Cubic NaCr7O12 from first principles

The starting structure is that of NaMn7O12 (Im-3), with Mn replaced by Cr.

VASP relaxed the atoms and the lattice in PBE+U, with PBE PAW potentials (O, Na_pv, Cr_pv), a 520 eV cutoff, Gaussian smearing of 0.05 eV, U = 3.7 eV on Cr d and 4×4×4 k-points along the computed cell's own vectors. r2SCAN was run once at that geometry, with no U, from the same starting spins. Its potential for Cr has the 3p shell in the core. The spins are collinear and spin–orbit coupling is left out, so no moment has an orbital part. An atom's moment is the part within a sphere round it, so the atoms' moments needn't add up to the cell's. In a test, such moments on V to Ni lay typically 0.2 to 0.4 μB from measured ordered moments. In a test, a search of spin orders like the one below ended with antiparallel spins for three in four known antiferromagnets, and with parallel ones for seven in eight ferromagnets.

Computing times, on virtual CPUs of a shared Intel Xeon server
Method | k-points | Work | Runs | Total CPU time
PBE+U (VASP) | 4×4×4 | 1 cell of 20 atoms, relaxed | 5 | 2 h
r2SCAN (VASP) | 4×4×4 | 1 cell of 20 atoms, fixed geometry | 1 | 11 min
A total includes any relaxation, mostly from another method's geometry, and further runs for band edges, spin states, other properties or references, whose cells and meshes can differ.

A machine-learned potential finds that the relaxed structure, once disturbed, distorts and gains about 30 meV per atom or more. In a metal, r2SCAN tends to overstate moments. The PBE+U formation energy is against the pure elements, each relaxed by the same method but with no U on Cr. It includes the fitted corrections of Wang et al. (2021) that the Materials Project uses: −0.687 eV for each O and −1.999 eV for each Cr. In a test on known compounds, such values lay typically 0.05 eV per atom from measured enthalpies, and over 0.18 in one case of ten. It doesn't show whether the crystal is stable against other compounds.

The crystal is cubic, Im-3 (No. 204), with a = 7.439 Å. These and the sites are of the conventional cell, and the computed one has 20 atoms.

Element | Site | Position | Spin moment in PBE+U (μB) | Spin moment in r2SCAN (μB)
O | 24g | 0, 0.1866, 0.3143 | −0.13 | −0.09
Na | 2a | 0, 0, 0 | 0.00 | 0.00
Cr | 8c | 1/4, 1/4, 1/4 | 2.76 | 2.65
Cr | 6b | 0, 0, 1/2 | 3.03 | 2.99

Property | Method and value
Net spin moment of the 20-atom cell | PBE+U gives 19.00 μB, r2SCAN gives 19.00 μB
Formation energy | PBE+U gives −2.096 eV/atom
Volume | PBE+U gives 10.29 Å³ per atom

In PBE+U the state given has parallel spins, and no gap or one of under 0.1 eV. Its spins started with sizes of 4 μB on Cr. The crystal was first relaxed from a start with parallel spins, and two other patterns of signs were then tried at that geometry. The first state is the one given. The nearest other had antiparallel spins that don't cancel, with a net moment of 1.00 μB for this cell, and lay 66 meV per atom of Cr above it. An order that wasn't tried may lie lower. The relaxation kept the symmetry of the atoms and their starting spins. Any distortions of under 0.02 Å were then averaged out.